Orthorhombic MnFe2PtB2 from first principles

MnFe2PtB2 was derived from MnFe2CoB2 (Cmm2; itself made from Fe2B by substitution) by replacing Co by Pt.

We optimised the atoms and lattice with plane-wave PBEsol in VASP, keeping the symmetry. For comparison we relaxed it with the machine-learned potential SevenNet-l3i5 and r2SCAN (GPAW).

Computing times, on virtual CPUs of a shared server
Method | k-points | One run
PBEsol (VASP) | 9×9×5 | not given
r2SCAN (GPAW) | 9×9×5 | 17 min on 8 CPUs
SevenNet-l3i5 | n/a | 1.4 s on 1 CPU
One run is the wall time to compute the 12-atom cell from scratch, at fixed geometry with those k-points, plus any analysis of its bands, orbitals and charges, which differs between methods.

A machine-learned potential finds that this structure, once disturbed, distorts and gains at least 17 meV per atom. The density of states is a broadened average over interpolated bands, and can be 20% or more from the value at the Fermi level itself. The formation energy's elemental references include antiferromagnetic fcc Mn. Bulk MnFe2PtB2 was computed with parallel spins. At its relaxed geometry under PBEsol, one antiparallel start ends about 70 meV per magnetic atom higher, and no other order was tried.

Property | PBEsol | SevenNet-l3i5 | r2SCAN
Formation energy (eV/atom) | −0.205 | −0.265 | n/a
Spin moment per atom (μB) | 0.86 | n/a | 1.34
Volume per atom (Å³) | 9.70 | 9.92 | n/a
Density of states within 0.4 eV of E_F (states/eV per atom) | 0.79 | n/a | 0.47

It has no band gap in PBEsol, and the states at the Fermi level are mainly Fe d and Mn d.

At 0 K, SevenNet-l3i5 finds it unstable, with imaginary vibration at the zone centre (down to 112i cm⁻¹).

Orthorhombic, Cmm2 (No. 35), with a = 4.359 Å, b = 7.472 Å, c = 7.146 Å
B 4c (1/4, 1/4, 0.019), 4c (1/4, 1/4, 0.483)
Mn 2a (0, 0, 0.929), 2b (0, 1/2, 0.092)
Fe 4e (0, 0.165, 0.251), 2b (0, 1/2, 0.406), 2a (0, 0, 0.570)
Pt 4e (0, 0.334, 0.749)